Relaxed structures: Tl2MnCl2Br4

Films of Tl2MnCl2Br4 with (101) faces were cut to different thicknesses. Each has the bulk's composition, and bare surfaces. Indices refer to the conventional cell of the ordered crystal (I4/mmm). The in-plane lattice was held at the bulk's, and all atoms relaxed.

Tl2MnCl2Br4 (I4/mmm), spin-polarized, relaxed in HSE06:
{"group": "I4/mmm", "cell": {"a": 7.343, "c": 10.055}, "sites": [["Br", "8h", 0.2369, 0.2369, 0], ["Cl", "4e", 0, 0, 0.2248], ["Mn", "2a", 0, 0, 0], ["Tl", "4d", 0, 0.5, 0.25]]}

The (101) surface of Tl2MnCl2Br4 (I4/mmm), 5.7 Å film, spin-polarized, relaxed in HSE06:
9
Lattice="7.2297 -0.0268 0 -3.4737 6.3405 0 0 0 15.8539" pbc="T T F"
Br 3.394 0.231 6.479
Br 5.173 3.221 6.479
Cl 1.829 3.186 6.655
Tl 7.01 0.104 6.89
Mn 3.442 2.227 7.927
Tl -0.126 4.349 8.964
Cl 5.055 1.267 9.199
Br 1.71 1.232 9.374
Br 3.489 4.222 9.374

The (101) surface of Tl2MnCl2Br4 (I4/mmm), 5.7 Å film, spin-polarized, relaxed in PBEsol:
9
Lattice="6.944 -0.0001 0 -3.3139 6.1022 0 0 0 15.8539" pbc="T T F"
Br 3.274 0.196 6.501
Br 5.02 3.132 6.501
Cl 1.728 3.103 6.656
Tl 6.734 0.125 6.91
Mn 3.314 2.159 7.927
Tl -0.107 4.194 8.944
Cl 4.899 1.216 9.198
Br 1.607 1.187 9.353
Br 3.354 4.123 9.353

The (101) surface of Tl2MnCl2Br4 (I4/mmm), 5.7 Å film, spin-polarized, relaxed in r2SCAN:
9
Lattice="7.1053 -0.0182 0 -3.4068 6.2353 0 0 0 15.8539" pbc="T T F"
Br 3.339 0.205 6.48
Br 5.112 3.185 6.48
Cl 1.772 3.155 6.654
Tl 6.887 0.112 6.876
Mn 3.385 2.195 7.927
Tl -0.117 4.278 8.978
Cl 4.999 1.235 9.2
Br 1.659 1.205 9.373
Br 3.431 4.185 9.373

The (101) surface of Tl2MnCl2Br4 (I4/mmm), 11.4 Å film, spin-polarized, relaxed in HSE06:
18
Lattice="7.2297 -0.0268 0 -3.4737 6.3405 0 0 0 21.5616" pbc="T T F"
Br 3.473 0.179 6.334
Br 5.256 3.176 6.334
Cl 1.911 3.137 6.533
Tl 7.093 0.054 6.722
Mn 3.536 2.17 7.761
Cl 5.16 1.204 9.028
Tl -0.064 4.312 9.056
Br 1.819 1.174 9.246
Br 3.593 4.155 9.246
Br -0.497 2.551 12.316
Br 1.277 5.533 12.316
Tl 3.16 2.394 12.505
Cl -2.065 5.502 12.534
Mn -0.44 4.536 13.8
Tl 6.706 0.285 14.84
Cl 1.185 3.569 15.029
Br 3.097 0.186 15.227
Br 5.07 3.504 15.227

The (101) surface of Tl2MnCl2Br4 (I4/mmm), 11.4 Å film, spin-polarized, relaxed in PBEsol:
18
Lattice="6.944 -0.0001 0 -3.3139 6.1022 0 0 0 21.5616" pbc="T T F"
Br 3.365 0.13 6.482
Br 5.122 3.083 6.482
Cl 1.821 3.047 6.665
Tl 6.836 0.064 6.872
Mn 3.426 2.093 7.877
Cl 5.023 1.143 9.145
Tl -0.02 4.142 9.145
Br 1.738 1.118 9.352
Br 3.477 4.041 9.352
Br -0.48 2.437 12.21
Br 1.259 5.361 12.21
Tl 3.017 2.336 12.416
Cl -2.026 5.336 12.416
Mn -0.429 4.386 13.684
Tl 6.419 0.312 14.69
Cl 1.176 3.431 14.896
Br 2.946 0.247 15.08
Br 4.819 3.395 15.08

The (101) surface of Tl2MnCl2Br4 (I4/mmm), 11.4 Å film, spin-polarized, relaxed in r2SCAN:
18
Lattice="7.1053 -0.0182 0 -3.4068 6.2353 0 0 0 21.5616" pbc="T T F"
Br 3.419 0.151 6.4
Br 5.197 3.141 6.4
Cl 1.854 3.106 6.598
Tl 6.97 0.062 6.777
Mn 3.481 2.138 7.819
Cl 5.102 1.174 9.097
Tl -0.048 4.237 9.135
Br 1.767 1.146 9.31
Br 3.535 4.117 9.31
Br -0.485 2.486 12.252
Br 1.283 5.457 12.252
Tl 3.098 2.365 12.427
Cl -2.052 5.429 12.465
Mn -0.431 4.465 13.743
Tl 6.593 0.287 14.785
Cl 1.197 3.497 14.964
Br 3.038 0.217 15.161
Br 4.958 3.444 15.161

The (101) surface of Tl2MnCl2Br4 (I4/mmm), 17.1 Å film, spin-polarized, relaxed in HSE06:
27
Lattice="7.2297 -0.0268 0 -3.4737 6.3405 0 0 0 27.2693" pbc="T T F"
Br 3.481 0.176 6.22
Br 5.263 3.17 6.22
Cl 1.918 3.133 6.42
Tl 7.09 0.056 6.603
Mn 3.543 2.166 7.644
Cl 5.166 1.201 8.916
Tl -0.055 4.307 8.988
Br 1.826 1.168 9.131
Br 3.601 4.151 9.131
Br -0.432 2.509 12.162
Br 1.345 5.496 12.162
Tl 3.235 2.35 12.289
Cl -1.992 5.459 12.43
Mn -0.346 4.48 13.635
Cl 1.3 3.501 14.839
Tl 6.776 0.243 14.98
Br 3.213 0.11 15.107
Br 5.193 3.437 15.107
Br 0.955 1.451 18.139
Br 2.936 4.782 18.139
Tl -0.637 4.653 18.281
Cl 4.846 1.391 18.353
Mn 6.468 0.426 19.626
Tl 2.922 2.536 20.666
Cl -2.61 5.827 20.849
Br -0.7 2.443 21.049
Br 1.275 5.762 21.049

The (101) surface of Tl2MnCl2Br4 (I4/mmm), 17.1 Å film, spin-polarized, relaxed in PBEsol:
27
Lattice="6.944 -0.0001 0 -3.3139 6.1022 0 0 0 27.2693" pbc="T T F"
Br 3.389 0.114 6.475
Br 5.147 3.069 6.475
Cl 1.845 3.033 6.665
Tl 6.86 0.05 6.862
Mn 3.453 2.076 7.867
Cl 5.05 1.126 9.137
Tl 0.009 4.126 9.177
Br 1.768 1.098 9.347
Br 3.509 4.025 9.347
Br -0.405 2.382 12.179
Br 1.344 5.321 12.179
Tl 3.111 2.28 12.34
Cl -1.945 5.288 12.448
Mn -0.316 4.319 13.635
Cl 1.312 3.35 14.821
Tl 6.514 0.256 14.929
Br 3.086 0.154 15.09
Br 4.968 3.317 15.09
Br 0.913 1.438 17.923
Br 2.803 4.613 17.923
Cl 4.575 1.409 18.132
Tl -0.642 4.512 18.093
Mn 6.172 0.459 19.402
Tl 2.765 2.486 20.408
Cl -2.478 5.605 20.605
Br -0.708 2.422 20.795
Br 1.164 5.569 20.795

The (101) surface of Tl2MnCl2Br4 (I4/mmm), 17.1 Å film, spin-polarized, relaxed in r2SCAN:
27
Lattice="7.1053 -0.0182 0 -3.4068 6.2353 0 0 0 27.2693" pbc="T T F"
Br 3.448 0.134 6.325
Br 5.226 3.123 6.325
Cl 1.883 3.089 6.529
Tl 6.999 0.045 6.699
Mn 3.513 2.119 7.743
Cl 5.135 1.154 9.02
Tl -0.016 4.218 9.089
Br 1.803 1.123 9.238
Br 3.572 4.097 9.238
Br -0.419 2.441 12.163
Br 1.354 5.421 12.163
Tl 3.177 2.318 12.298
Cl -1.98 5.387 12.427
Mn -0.335 4.408 13.635
Cl 1.31 3.429 14.842
Tl 6.665 0.244 14.972
Br 3.156 0.14 15.106
Br 5.081 3.377 15.106
Br 0.934 1.457 18.032
Br 2.864 4.701 18.032
Cl 4.707 1.408 18.249
Tl -0.654 4.598 18.18
Mn 6.329 0.444 19.527
Tl 2.843 2.517 20.571
Cl -2.553 5.727 20.74
Br -0.711 2.447 20.944
Br 1.209 5.674 20.944

The (101) surface of Tl2MnCl2Br4 (I4/mmm), 22.8 Å film, spin-polarized, relaxed in HSE06:
36
Lattice="7.2297 -0.0268 0 -3.4737 6.3405 0 0 0 32.977" pbc="T T F"
Br 3.5 0.165 6.138
Br 5.281 3.159 6.138
Cl 1.938 3.121 6.34
Tl 7.106 0.046 6.522
Mn 3.563 2.154 7.562
Cl 5.185 1.19 8.834
Tl -0.039 4.297 8.911
Br 1.847 1.156 9.049
Br 3.621 4.139 9.049
Br -0.411 2.498 12.057
Br 1.364 5.483 12.057
Tl 3.26 2.335 12.183
Cl -1.971 5.446 12.33
Mn -0.324 4.467 13.527
Cl 1.321 3.488 14.733
Tl 6.802 0.227 14.91
Br 3.239 0.096 15.002
Br 5.217 3.422 15.002
Br 1.006 1.424 17.975
Br 2.985 4.75 17.975
Tl -0.579 4.618 18.067
Cl 4.902 1.358 18.244
Mn 6.547 0.379 19.45
Cl -2.509 5.767 20.647
Tl 2.963 2.511 20.794
Br -0.595 2.374 20.92
Br 1.386 5.704 20.92
Br 2.602 0.707 23.928
Br 4.377 3.69 23.928
Tl 6.262 0.549 24.066
Cl 1.039 3.656 24.143
Mn 2.661 2.691 25.415
Tl -0.883 4.799 26.455
Cl 4.286 1.725 26.637
Br 0.942 1.687 26.839
Br 2.723 4.68 26.839

The (101) surface of Tl2MnCl2Br4 (I4/mmm), 22.8 Å film, spin-polarized, relaxed in PBEsol:
36
Lattice="6.944 -0.0001 0 -3.3139 6.1022 0 0 0 32.977" pbc="T T F"
Br 3.409 0.103 6.469
Br 5.167 3.057 6.469
Cl 1.865 3.022 6.664
Tl 6.883 0.036 6.859
Mn 3.475 2.064 7.863
Cl 5.073 1.113 9.131
Tl 0.029 4.114 9.177
Br 1.791 1.084 9.344
Br 3.533 4.011 9.344
Br -0.38 2.367 12.169
Br 1.369 5.307 12.169
Tl 3.14 2.263 12.329
Cl -1.92 5.273 12.453
Mn -0.285 4.301 13.625
Cl 1.346 3.33 14.81
Tl 6.547 0.236 14.964
Br 3.125 0.133 15.088
Br 5.004 3.293 15.088
Br 0.991 1.403 17.889
Br 2.87 4.562 17.889
Tl -0.552 4.459 18.013
Cl 4.649 1.365 18.168
Mn 6.28 0.395 19.352
Cl -2.343 5.524 20.524
Tl 2.854 2.433 20.648
Br -0.569 2.328 20.808
Br 1.312 5.491 20.808
Br 2.462 0.684 23.633
Br 4.204 3.612 23.633
Tl 5.966 0.582 23.8
Cl 0.922 3.582 23.846
Mn 2.52 2.632 25.114
Tl -0.888 4.659 26.118
Cl 4.13 1.674 26.313
Br 0.828 1.638 26.508
Br 2.586 4.592 26.508

The (101) surface of Tl2MnCl2Br4 (I4/mmm), 22.8 Å film, spin-polarized, relaxed in r2SCAN:
36
Lattice="7.1053 -0.0182 0 -3.4068 6.2353 0 0 0 32.977" pbc="T T F"
Br 3.462 0.125 6.257
Br 5.24 3.115 6.257
Cl 1.896 3.081 6.459
Tl 7.009 0.039 6.629
Mn 3.526 2.111 7.673
Cl 5.146 1.147 8.953
Tl -0.003 4.211 9.027
Br 1.814 1.116 9.167
Br 3.583 4.09 9.167
Br -0.382 2.419 12.092
Br 1.39 5.398 12.092
Tl 3.211 2.299 12.219
Cl -1.944 5.365 12.353
Mn -0.3 4.387 13.56
Cl 1.342 3.41 14.774
Tl 6.7 0.223 14.933
Br 3.19 0.121 15.031
Br 5.114 3.356 15.031
Br 1.008 1.42 17.946
Br 2.932 4.654 17.946
Tl -0.579 4.553 18.044
Cl 4.78 1.365 18.203
Mn 6.422 0.388 19.418
Cl -2.446 5.664 20.624
Tl 2.911 2.477 20.758
Br -0.601 2.375 20.885
Br 1.325 5.612 20.885
Br 2.539 0.685 23.81
Br 4.308 3.659 23.81
Tl 6.125 0.565 23.95
Cl 0.975 3.628 24.024
Mn 2.596 2.664 25.304
Tl -0.887 4.736 26.348
Cl 4.226 1.694 26.518
Br 0.882 1.66 26.72
Br 2.66 4.65 26.72
